Relaxed structures: HfV2TiSi8

Biaxial strain was applied to HfV2TiSi8 in the (001) plane. Positive strain is tensile. Indices refer to the conventional cell of the ordered crystal (Cm). The atoms and the rest of the lattice relaxed, so that the only stress is the imposed one.

HfV2TiSi8 (Cm), -0.5% biaxial strain in the (001) plane, relaxed in r2SCAN:
{"group": "Cm", "cell": {"a": 13.496, "b": 3.489, "c": 7.118, "beta": 90.01}, "sites": [["Hf", "2a", 0.1032, 0, 0.626], ["Si", "2a", 0.0542, 0.5, 0.3595], ["Si", "2a", 0.0562, 0.5, 0.8902], ["Si", "2a", 0.2503, 0.5, 0.1244], ["Si", "2a", 0.252, 0, 0.37], ["Si", "2a", 0.2536, 0, 0.8783], ["Si", "2a", 0.2577, 0.5, 0.6269], ["Si", "2a", 0.431, 0, 0.1207], ["Si", "2a", 0.4396, 0, 0.6302], ["Ti", "2a", 0.3976, 0.5, 0.3723], ["V", "2a", 0.1112, 0, 0.1204], ["V", "2a", 0.3933, 0.5, 0.8812]]}

HfV2TiSi8 (Cm), -0.5% biaxial strain in the (001) plane, relaxed in PBEsol:
{"group": "Cm", "cell": {"a": 13.331, "b": 3.483, "c": 7.113, "beta": 90.02}, "sites": [["Hf", "2a", 0.1024, 0, 0.3738], ["Si", "2a", 0.0561, 0.5, 0.6401], ["Si", "2a", 0.0578, 0.5, 0.1104], ["Si", "2a", 0.2499, 0.5, 0.8756], ["Si", "2a", 0.2518, 0, 0.63], ["Si", "2a", 0.2534, 0, 0.1216], ["Si", "2a", 0.2581, 0.5, 0.3732], ["Si", "2a", 0.4304, 0, 0.8792], ["Si", "2a", 0.4376, 0, 0.37], ["Ti", "2a", 0.3984, 0.5, 0.6289], ["V", "2a", 0.1097, 0, 0.8795], ["V", "2a", 0.3944, 0.5, 0.1178]]}

HfV2TiSi8 (Cm), +0.5% biaxial strain in the (001) plane, relaxed in r2SCAN:
{"group": "Cm", "cell": {"a": 13.632, "b": 3.524, "c": 7.07, "beta": 90.01}, "sites": [["Hf", "2a", 0.1034, 0, 0.3739], ["Si", "2a", 0.0535, 0.5, 0.6415], ["Si", "2a", 0.0564, 0.5, 0.1082], ["Si", "2a", 0.2502, 0.5, 0.8758], ["Si", "2a", 0.2526, 0, 0.6299], ["Si", "2a", 0.2541, 0, 0.1219], ["Si", "2a", 0.2569, 0.5, 0.3731], ["Si", "2a", 0.4296, 0, 0.8801], ["Si", "2a", 0.4407, 0, 0.3695], ["Ti", "2a", 0.3973, 0.5, 0.6271], ["V", "2a", 0.1126, 0, 0.8789], ["V", "2a", 0.3927, 0.5, 0.1201]]}

HfV2TiSi8 (Cm), +0.5% biaxial strain in the (001) plane, relaxed in PBEsol:
{"group": "Cm", "cell": {"a": 13.465, "b": 3.518, "c": 7.06, "beta": 90.05}, "sites": [["Hf", "2a", 0.1026, 0, 0.3737], ["Si", "2a", 0.0553, 0.5, 0.6411], ["Si", "2a", 0.0581, 0.5, 0.1088], ["Si", "2a", 0.2497, 0.5, 0.8757], ["Si", "2a", 0.2524, 0, 0.6298], ["Si", "2a", 0.2539, 0, 0.1217], ["Si", "2a", 0.2572, 0.5, 0.3732], ["Si", "2a", 0.429, 0, 0.88], ["Si", "2a", 0.4388, 0, 0.3697], ["Ti", "2a", 0.3982, 0.5, 0.6282], ["V", "2a", 0.1111, 0, 0.8786], ["V", "2a", 0.3937, 0.5, 0.1194]]}

HfV2TiSi8 (Cm), +1% biaxial strain in the (001) plane, relaxed in r2SCAN:
{"group": "Cm", "cell": {"a": 13.7, "b": 3.541, "c": 7.048, "beta": 90.02}, "sites": [["Hf", "2a", 0.3965, 0.5, 0.6261], ["Si", "2a", 0.0588, 0.5, 0.6307], ["Si", "2a", 0.071, 0.5, 0.1195], ["Si", "2a", 0.2434, 0, 0.6269], ["Si", "2a", 0.2456, 0.5, 0.8781], ["Si", "2a", 0.2472, 0.5, 0.3701], ["Si", "2a", 0.2499, 0, 0.1241], ["Si", "2a", 0.4434, 0, 0.8926], ["Si", "2a", 0.4469, 0, 0.3579], ["Ti", "2a", 0.1029, 0, 0.3731], ["V", "2a", 0.1077, 0, 0.8795], ["V", "2a", 0.3867, 0.5, 0.1214]]}

HfV2TiSi8 (Cm), +1% biaxial strain in the (001) plane, relaxed in PBEsol:
{"group": "Cm", "cell": {"a": 13.532, "b": 3.535, "c": 7.035, "beta": 90.06}, "sites": [["Hf", "2a", 0.1026, 0, 0.3737], ["Si", "2a", 0.055, 0.5, 0.6416], ["Si", "2a", 0.0582, 0.5, 0.1081], ["Si", "2a", 0.2496, 0.5, 0.8758], ["Si", "2a", 0.2527, 0, 0.6297], ["Si", "2a", 0.2541, 0, 0.1218], ["Si", "2a", 0.2568, 0.5, 0.3732], ["Si", "2a", 0.4284, 0, 0.8804], ["Si", "2a", 0.4393, 0, 0.3694], ["Ti", "2a", 0.398, 0.5, 0.6279], ["V", "2a", 0.1117, 0, 0.8783], ["V", "2a", 0.3934, 0.5, 0.1201]]}

HfV2TiSi8 (Cm), +1% biaxial strain in the (001) plane, other dimensions held, relaxed in r2SCAN:
{"group": "Cm", "cell": {"a": 13.7, "b": 3.541, "c": 7.093, "beta": 90.01}, "sites": [["Hf", "2a", 0.1036, 0, 0.6261], ["Si", "2a", 0.0532, 0.5, 0.3585], ["Si", "2a", 0.0564, 0.5, 0.8919], ["Si", "2a", 0.2501, 0.5, 0.1241], ["Si", "2a", 0.2526, 0, 0.37], ["Si", "2a", 0.2542, 0, 0.8782], ["Si", "2a", 0.2568, 0.5, 0.627], ["Si", "2a", 0.4298, 0, 0.1197], ["Si", "2a", 0.4411, 0, 0.6306], ["Ti", "2a", 0.397, 0.5, 0.3731], ["V", "2a", 0.113, 0, 0.121], ["V", "2a", 0.3923, 0.5, 0.88]]}

HfV2TiSi8 (Cm), +1% biaxial strain in the (001) plane, other dimensions held, relaxed in PBEsol:
{"group": "Cm", "cell": {"a": 13.532, "b": 3.535, "c": 7.085, "beta": 90.04}, "sites": [["Hf", "2a", 0.1027, 0, 0.3738], ["Si", "2a", 0.0551, 0.5, 0.6411], ["Si", "2a", 0.058, 0.5, 0.1087], ["Si", "2a", 0.2497, 0.5, 0.8758], ["Si", "2a", 0.2524, 0, 0.6299], ["Si", "2a", 0.2539, 0, 0.1217], ["Si", "2a", 0.2571, 0.5, 0.3731], ["Si", "2a", 0.4291, 0, 0.8801], ["Si", "2a", 0.4391, 0, 0.3695], ["Ti", "2a", 0.3979, 0.5, 0.628], ["V", "2a", 0.1115, 0, 0.8786], ["V", "2a", 0.3934, 0.5, 0.1196]]}
